Relaxed structures: Al2Cu

In Al2Cu, a fraction x of the Al atoms was replaced by In. Every composition used one cell of 6 atoms with 4 of these sites, and the atoms and the lattice relaxed.

Al2Cu (I4/mcm), relaxed in vdW-DF (SIESTA):
{"group": "I4/mcm", "cell": {"a": 6.165, "c": 4.978}, "sites": [["Al", "8h", 0.1569, 0.3431, 0.5], ["Cu", "4a", 0, 0, 0.25]]}

Al3InCu2 (Fmm2), relaxed in r2SCAN (VASP):
{"group": "Fmm2", "cell": {"a": 4.957, "b": 8.78, "c": 8.656}, "sites": [["Al", "4a", 0, 0, 0.8289], ["Al", "8c", 0, 0.162, 0.5027], ["Cu", "8b", 0.25, 0.25, 0.2583], ["In", "4a", 0, 0, 0.1492]]}

AlInCu (Ima2), relaxed in r2SCAN (VASP):
{"group": "Ima2", "cell": {"a": 5.118, "b": 6.379, "c": 6.253}, "sites": [["Al", "4b", 0.25, 0.6775, 0.4178], ["Cu", "4a", 0, 0, 0.234], ["In", "4b", 0.25, 0.1506, 0.5983]]}

AlInCu (Ima2), relaxed in PBEsol (VASP):
{"group": "Ima2", "cell": {"a": 5.095, "b": 6.338, "c": 6.265}, "sites": [["Al", "4b", 0.25, 0.6724, 0.417], ["Cu", "4a", 0, 0, 0.2366], ["In", "4b", 0.25, 0.1521, 0.5965]]}

AlInCu (Ima2), relaxed in vdW-DF (SIESTA):
{"group": "Ima2", "cell": {"a": 5.339, "b": 6.622, "c": 6.465}, "sites": [["Al", "4b", 0.25, 0.6811, 0.418], ["Cu", "4a", 0, 0, 0.2292], ["In", "4b", 0.25, 0.1464, 0.6028]]}

AlIn3Cu2 (Fmm2), relaxed in PBEsol (VASP):
{"group": "Fmm2", "cell": {"a": 5.212, "b": 9.08, "c": 9.152}, "sites": [["Al", "4a", 0, 0, 0.6705], ["Cu", "8b", 0.25, 0.25, 0.2445], ["In", "4a", 0, 0, 0.3432], ["In", "8c", 0, 0.1612, 0.9986]]}

In2Cu (I4/mcm), relaxed in vdW-DF (SIESTA):
{"group": "I4/mcm", "cell": {"a": 6.965, "c": 5.562}, "sites": [["Cu", "4a", 0, 0, 0.25], ["In", "8h", 0.1615, 0.3385, 0.5]]}
